Magnetic moments of Mn5Ni3Al5 (R3m)

The starting structure is that of Mn5Al8 (R3m), with the Al on one of its sites replaced by Ni.

VASP relaxed the atoms and the lattice in PBE, with PBE PAW potentials (Al, Mn_pv, Ni_pv), a 520 eV cutoff, Gaussian smearing of 0.1 eV and 4×4×4 k-points along the computed cell's own vectors. The spins are collinear and spin–orbit coupling is left out, so no moment has an orbital part. An atom's moment is the part within a sphere round it, so the atoms' moments needn't add up to the cell's. In a test, such moments on V to Ni lay typically 0.2 to 0.4 μB from measured ordered moments. In a test, a search of spin orders like the one below ended with antiparallel spins for three in four known antiferromagnets, and with parallel ones for seven in eight ferromagnets.

Computing times, on virtual CPUs of a shared Intel Xeon server
Method | k-points | Work | Runs | Total CPU time
PBE (VASP) | 4×4×4 | 1 cell of 26 atoms, relaxed | 6 | 36 h
A total includes any relaxation, mostly from another method's geometry, and further runs for band edges, spin states, other properties or references, whose cells and meshes can differ.

The PBE formation energy is against the pure elements, each relaxed by the same method, and has no fitted corrections. In a test on known compounds, such values lay typically 0.05 eV per atom from measured enthalpies, and over 0.18 in one case of ten. It doesn't show whether the crystal is stable against other compounds.

The crystal is trigonal (R3m). Its 26-atom cell in POSCAR format:
Mn5Ni3Al5
1.0
6.2199 3.591 2.5244
-6.2199 3.591 2.5244
0 -7.1821 2.5244
Al Mn Ni
10 10 6
Direct
0.6531 0.6531 0.6531
0.0149 0.6523 0.6523
0.6523 0.6523 0.0149
0.6523 0.0149 0.6523
0.6436 0.3189 0.3189
0.3189 0.3189 0.6436
0.3189 0.6436 0.3189
0.4184 0.7838 0.7838
0.7838 0.7838 0.4184
0.7838 0.4184 0.7838
0.2506 0.2506 0.2506
0.8163 0.0168 0.0168
0.0168 0.0168 0.8163
0.0168 0.8163 0.0168
0.3212 0.0036 0.0036
0.0036 0.0036 0.3212
0.0036 0.3212 0.0036
0.0056 0.3547 0.3547
0.3547 0.3547 0.0056
0.3547 0.0056 0.3547
0.9625 0.6319 0.2427
0.6319 0.2427 0.9625
0.2427 0.9625 0.6319
0.9625 0.2427 0.6319
0.2427 0.6319 0.9625
0.6319 0.9625 0.2427

Spin moments in μB, in the same order of atoms:
PBE: 0.00 −0.01 −0.01 −0.01 −0.03 −0.03 −0.03 0.00 0.00 0.00 1.80 −1.47 −1.47 −1.47 1.93 1.93 1.93 2.69 2.69 2.69 0.18 0.18 0.18 0.18 0.18 0.18

Property | Method and value
Net spin moment of the 26-atom cell | PBE gives 12.26 μB
Formation energy | PBE gives −0.109 eV/atom
Volume | PBE gives 13.01 Å³ per atom

In PBE the state given has antiparallel spins that don't cancel, and no gap or one of under 0.1 eV. Its spins started with sizes of 4 μB on Mn and 1.5 μB on Ni. The crystal was first relaxed from a start with parallel spins, and two other patterns of signs were then tried at that geometry. The first state is the one given. The nearest other had antiparallel spins that don't cancel, with a net moment of 6.99 μB for this cell, and lay 6 meV per atom of Mn above it. So small a difference leaves the true order open. The relaxation kept the symmetry of the atoms and their starting spins. Any distortions of under 0.02 Å were then averaged out.